Relaxed structures: BVSi2

Hydrostatic pressure was applied to BVSi2. The atoms and the lattice relaxed at each pressure.

BVSi2 (R3m), at 2 GPa, relaxed in PBE (VASP):
{"group": "R3m", "cell": {"a": 2.995, "c": 19.015}, "sites": [["B", "3a", 0, 0, 0.9383], ["Si", "3a", 0, 0, 0.1064], ["Si", "3a", 0, 0, 0.6667], ["V", "3a", 0, 0, 0.5385]]}

BVSi2 (R3m), at 4 GPa, relaxed in PBE (VASP):
{"group": "R3m", "cell": {"a": 2.981, "c": 18.956}, "sites": [["B", "3a", 0, 0, 0.0616], ["Si", "3a", 0, 0, 0.3331], ["Si", "3a", 0, 0, 0.8937], ["V", "3a", 0, 0, 0.4616]]}

BVSi2 (R3m), at 8 GPa, relaxed in PBE (VASP):
{"group": "R3m", "cell": {"a": 2.953, "c": 18.846}, "sites": [["B", "3a", 0, 0, 0.0616], ["Si", "3a", 0, 0, 0.3327], ["Si", "3a", 0, 0, 0.8939], ["V", "3a", 0, 0, 0.4618]]}
